Relaxed structures: WSi5C6

In WSi5C6, one C atom in 12 (next to 3 Si and 1 W) was replaced by B, N or P. All runs used one cell of 24 atoms, in which the atoms and the lattice relaxed.

WSi5C6 (P2), relaxed in r2SCAN:
{"group": "P2", "cell": {"a": 4.423, "b": 4.44, "c": 7.029, "beta": 108.33}, "sites": [["C", "1b", 0, 0.7458, 0.5], ["C", "1d", 0.5, 0.2541, 0.5], ["C", "2e", 0.1512, 0.2381, 0.8236], ["C", "2e", 0.3276, 0.7619, 0.1764], ["Si", "1a", 0, 0.0001, 0], ["Si", "2e", 0.1684, 0.5, 0.3366], ["Si", "2e", 0.3303, 0, 0.6606], ["W", "1c", 0.5, 0.4999, 0]]}

WSi5C6 (P2), relaxed in PBEsol:
{"group": "P2", "cell": {"a": 4.422, "b": 4.439, "c": 7.003, "beta": 108.4}, "sites": [["C", "1b", 0, 0.7462, 0.5], ["C", "1d", 0.5, 0.2538, 0.5], ["C", "2e", 0.1519, 0.2385, 0.8241], ["C", "2e", 0.3277, 0.7615, 0.1758], ["Si", "1a", 0, 0.0001, 0], ["Si", "2e", 0.1683, 0.5, 0.3364], ["Si", "2e", 0.3305, 0, 0.6609], ["W", "1c", 0.5, 0.4999, 0]]}

WSi5C6 (P2), relaxed in HSE06:
{"group": "P2", "cell": {"a": 4.387, "b": 4.443, "c": 7.035, "beta": 108.15}, "sites": [["C", "1b", 0, 0.7444, 0.5], ["C", "1d", 0.5, 0.2555, 0.5], ["C", "2e", 0.1529, 0.2374, 0.8239], ["C", "2e", 0.3288, 0.7626, 0.1762], ["Si", "1a", 0, 0.0001, 0], ["Si", "2e", 0.1676, 0.4999, 0.3353], ["Si", "2e", 0.3296, 0.9999, 0.6592], ["W", "1c", 0.5, 0.5004, 0]]}

B substituting for C (next to 3 Si and 1 W) in WSi5C6 (P2), 1 in 12, relaxed in r2SCAN:
24
Lattice="4.4209 -0.0303 4.4326 -4.4611 0.0022 4.4727 2.245 -6.719 0.0111" pbc="T T T"
C 1.119 -3.351 1.147
Si 2.224 -4.452 2.231
W 2.16 -0.071 2.16
Si 0.003 -2.275 2.254
C -1.099 -3.368 3.343
C 3.307 -3.341 3.32
C 1.159 -5.543 3.403
C 1.045 -1.173 3.416
Si 4.407 -4.445 4.442
Si 4.431 -0.095 4.438
Si 2.233 -6.714 4.476
Si -0.003 -4.443 4.468
Si -2.213 -2.301 4.472
Si 2.206 -2.277 4.456
C -1.155 -5.525 5.548
C 3.284 -5.534 5.521
C -1.053 -1.192 5.52
C 3.364 -1.231 5.545
C 1.099 -3.352 5.568
W 4.427 -6.739 6.668
Si 2.201 -4.468 6.652
Si -0.006 -2.281 6.691
B 1.103 -5.607 7.821
C 1.078 -1.235 7.85

B substituting for C (next to 3 Si and 1 W) in WSi5C6 (P2), 1 in 12, relaxed in PBEsol:
24
Lattice="4.4146 -0.0329 4.4275 -4.4576 0.0029 4.4705 2.2451 -6.7012 0.0119" pbc="T T T"
C 1.117 -3.341 1.145
Si 2.22 -4.442 2.228
W 2.153 -0.075 2.152
Si 0.005 -2.267 2.253
C -1.098 -3.359 3.341
C 3.303 -3.333 3.319
C 1.158 -5.532 3.399
C 1.045 -1.167 3.413
Si 4.401 -4.436 4.438
Si 4.427 -0.096 4.435
Si 2.231 -6.699 4.474
Si -0.004 -4.434 4.463
Si -2.209 -2.294 4.47
Si 2.202 -2.27 4.452
C -1.154 -5.509 5.545
C 3.284 -5.525 5.521
C -1.053 -1.19 5.517
C 3.358 -1.225 5.542
C 1.098 -3.345 5.562
Si 2.197 -4.459 6.646
W 4.423 -6.726 6.664
Si -0.007 -2.275 6.685
B 1.1 -5.598 7.815
C 1.078 -1.229 7.843

B substituting for C (next to 3 Si and 1 W) in WSi5C6 (P2), 1 in 12, relaxed in HSE06:
24
Lattice="4.3971 -0.0283 4.4218 -4.4374 0.0009 4.4622 2.2305 -6.7311 0.0104" pbc="T T T"
C 1.117 -3.368 1.146
Si 2.21 -4.471 2.231
Si 0.005 -2.282 2.245
W 2.15 -0.069 2.154
C -1.093 -3.373 3.341
C 3.286 -3.348 3.298
C 1.141 -5.547 3.398
C 1.038 -1.163 3.403
Si 4.381 -4.444 4.42
Si 2.193 -2.286 4.434
Si 4.404 -0.111 4.427
Si 2.22 -6.708 4.464
Si -0.001 -4.449 4.465
Si -2.201 -2.311 4.472
C -1.151 -5.55 5.538
C 3.275 -5.525 5.507
C -1.045 -1.179 5.511
C 3.338 -1.245 5.526
C 1.086 -3.346 5.556
W 4.394 -6.757 6.65
Si 2.186 -4.466 6.631
Si -0.011 -2.278 6.68
B 1.098 -5.623 7.796
C 1.076 -1.247 7.84

N substituting for C (next to 3 Si and 1 W) in WSi5C6 (P2), 1 in 12, relaxed in r2SCAN:
24
Lattice="4.4275 0.0266 4.4489 -4.4033 -0.0011 4.4246 2.1866 -6.6246 -0.0134" pbc="T T T"
C 1.094 -3.318 1.116
Si 2.197 -4.403 2.213
Si 0 -2.211 2.198
W -2.191 -0.039 2.229
C -1.117 -3.3 3.289
C 3.326 -3.329 3.301
C 1.14 -5.451 3.365
C 1.073 -1.173 3.353
Si -2.207 -6.61 4.423
Si -0.001 -4.374 4.413
Si -2.216 -2.228 4.43
Si 2.209 -2.245 4.421
Si 0.013 -0.007 4.434
Si 4.413 -4.349 4.464
C -1.167 -5.456 5.451
C 3.273 -5.455 5.491
C -1.079 -1.161 5.492
C 3.363 -1.135 5.453
C 1.103 -3.319 5.572
Si 2.239 -4.365 6.648
Si -0.01 -2.212 6.636
W 0.02 -6.555 6.665
C 1.029 -1.135 7.814
N 1.21 -5.372 7.863

N substituting for C (next to 3 Si and 1 W) in WSi5C6 (P2), 1 in 12, relaxed in PBEsol:
24
Lattice="4.4284 0.0284 4.4486 -4.4027 -0.0019 4.4228 2.1847 -6.5949 -0.0138" pbc="T T T"
C 1.095 -3.304 1.114
Si 2.196 -4.386 2.213
Si -0.002 -2.199 2.196
W -2.192 -0.039 2.227
C -1.117 -3.286 3.291
C 3.325 -3.314 3.301
C 1.076 -1.161 3.345
C 1.136 -5.432 3.361
Si -2.205 -6.585 4.424
Si -0.001 -4.357 4.413
Si -2.217 -2.215 4.428
Si 2.209 -2.233 4.419
Si 0.012 -0.006 4.43
Si 4.411 -4.33 4.465
C -1.164 -5.439 5.454
C 3.271 -5.435 5.489
C -1.086 -1.148 5.494
C 3.361 -1.128 5.453
C 1.102 -3.302 5.568
Si 2.242 -4.346 6.644
Si -0.012 -2.199 6.634
W 0.026 -6.515 6.67
C 1.03 -1.129 7.809
N 1.211 -5.351 7.86

N substituting for C (next to 3 Si and 1 W) in WSi5C6 (P2), 1 in 12, relaxed in HSE06:
24
Lattice="4.3907 0.0293 4.477 -4.362 -0.0028 4.448 2.164 -6.599 -0.0131" pbc="T T T"
C 1.083 -3.304 1.135
Si 2.179 -4.402 2.226
Si 0.002 -2.186 2.218
W -2.171 -0.057 2.232
C -1.112 -3.286 3.3
C 3.3 -3.318 3.314
C 1.118 -5.436 3.383
C 1.081 -1.172 3.384
Si -2.19 -6.579 4.448
Si 0.004 -4.341 4.428
Si 2.194 -2.254 4.448
Si 4.373 -4.316 4.501
Si -2.199 -2.231 4.457
Si 0.013 -0.006 4.458
C -1.14 -5.431 5.462
C 3.254 -5.436 5.521
C -1.081 -1.15 5.513
C 3.337 -1.132 5.476
C 1.096 -3.308 5.611
W 0.015 -6.52 6.708
Si 2.219 -4.363 6.692
Si -0.01 -2.187 6.669
N 1.182 -5.348 7.927
C 1.025 -1.125 7.862

P substituting for C (next to 3 Si and 1 W) in WSi5C6 (P2), 1 in 12, relaxed in r2SCAN:
24
Lattice="4.4648 0.0132 4.4765 -4.4895 0.0054 4.5011 2.2325 -6.8041 -0.0204" pbc="T T T"
Si 0.202 -0.186 0.217
C 1.114 -3.35 1.162
W 2.045 -0.259 2.02
Si 2.234 -4.476 2.24
Si -0.01 -2.261 2.278
C -1.097 -3.409 3.339
C 3.318 -3.315 3.34
C 1.155 -5.592 3.406
C 1.009 -1.2 3.47
Si 2.221 -6.782 4.469
Si -0.002 -4.482 4.489
Si -2.221 -2.325 4.466
Si 2.193 -2.242 4.494
Si 4.376 -4.336 4.556
C 3.287 -5.555 5.525
C -1.024 -1.243 5.496
C -1.183 -5.498 5.56
C 1.111 -3.367 5.602
C 3.331 -1.204 5.624
Si 2.303 -4.391 6.631
W 4.424 -6.754 6.683
Si 0.006 -2.263 6.714
P 1.055 -5.718 7.831
C 1.121 -1.212 7.862

P substituting for C (next to 3 Si and 1 W) in WSi5C6 (P2), 1 in 12, relaxed in PBEsol:
24
Lattice="4.4625 0.0153 4.4734 -4.4826 0.0067 4.4935 2.2295 -6.7856 -0.022" pbc="T T T"
Si 0.192 -0.189 0.206
C 1.117 -3.34 1.16
W 2.045 -0.26 2.017
Si 2.232 -4.465 2.238
Si -0.009 -2.256 2.275
C -1.094 -3.401 3.338
C 3.315 -3.304 3.334
C 1.154 -5.573 3.397
C 1.01 -1.19 3.464
Si 2.221 -6.756 4.463
Si 0.002 -4.472 4.482
Si -2.217 -2.319 4.458
Si 2.193 -2.233 4.488
Si 4.37 -4.314 4.557
C 3.286 -5.543 5.516
C -1.021 -1.235 5.485
C -1.172 -5.494 5.558
C 1.109 -3.356 5.593
C 3.329 -1.199 5.621
Si 2.307 -4.374 6.62
W 4.426 -6.726 6.677
Si 0.009 -2.252 6.706
P 1.056 -5.703 7.824
C 1.125 -1.204 7.85

P substituting for C (next to 3 Si and 1 W) in WSi5C6 (P2), 1 in 12, relaxed in HSE06:
24
Lattice="4.4471 0.026 4.4712 -4.4692 0.0022 4.4933 2.2108 -6.7954 -0.0271" pbc="T T T"
Si 0.191 -0.174 0.218
C 1.099 -3.337 1.161
W 2.042 -0.243 2.002
Si 2.217 -4.465 2.237
Si -0.019 -2.252 2.279
C -1.094 -3.408 3.329
C 3.3 -3.302 3.335
C 1.138 -5.586 3.401
C 1.006 -1.195 3.454
Si 2.204 -6.78 4.453
Si -0.005 -4.472 4.484
Si 4.36 -4.312 4.548
Si -2.211 -2.336 4.455
Si 2.177 -2.232 4.483
C -1.194 -5.487 5.541
C 3.28 -5.549 5.51
C -1.02 -1.251 5.483
C 1.111 -3.362 5.592
C 3.301 -1.181 5.621
Si 2.297 -4.382 6.625
W 4.387 -6.73 6.677
Si 0.008 -2.259 6.701
P 1.028 -5.7 7.798
C 1.119 -1.2 7.854
